Relaxed structures: Au

Films of Au with (110) faces were cut to different thicknesses. Each has the bulk's composition, and bare surfaces. The in-plane lattice was held at the bulk's, and all atoms relaxed.

The (110) surface of Au (Fm-3m), 5.7 Å film, relaxed in LDA:
4
Lattice="2.8613 0 0 0 4.0465 0 0 0 17.2933" pbc="T T F"
Au 1.431 2.023 6.639
Au 0 0 7.801
Au 1.431 2.023 9.493
Au 0 0 10.654

The (110) surface of Au (Fm-3m), 11.4 Å film, relaxed in LDA:
8
Lattice="2.8613 0 0 0 4.0465 0 0 0 23.0178" pbc="T T F"
Au 1.431 2.023 6.612
Au 0 0 7.845
Au 1.431 2.023 9.398
Au 0 0 10.77
Au 1.431 2.023 12.248
Au 0 0 13.62
Au 1.431 2.023 15.173
Au 0 0 16.406

The (110) surface of Au (Fm-3m), 17.2 Å film, relaxed in LDA:
12
Lattice="2.8613 0 0 0 4.0465 0 0 0 28.7422" pbc="T T F"
Au 1.431 2.023 6.593
Au 0 0 7.836
Au 1.431 2.023 9.392
Au 0 0 10.773
Au 1.431 2.023 12.233
Au 0 0 13.647
Au 1.431 2.023 15.095
Au 0 0 16.509
Au 1.431 2.023 17.969
Au 0 0 19.35
Au 1.431 2.023 20.906
Au 0 0 22.149

The (110) surface of Au (Fm-3m), 22.9 Å film, relaxed in LDA:
16
Lattice="2.8613 0 0 0 4.0465 0 0 0 34.4667" pbc="T T F"
Au 1.431 2.023 6.607
Au 0 0 7.846
Au 1.431 2.023 9.401
Au 0 0 10.783
Au 1.431 2.023 12.24
Au 0 0 13.657
Au 1.431 2.023 15.097
Au 0 0 16.517
Au 1.431 2.023 17.95
Au 0 0 19.37
Au 1.431 2.023 20.81
Au 0 0 22.226
Au 1.431 2.023 23.684
Au 0 0 25.065
Au 1.431 2.023 26.62
Au 0 0 27.859
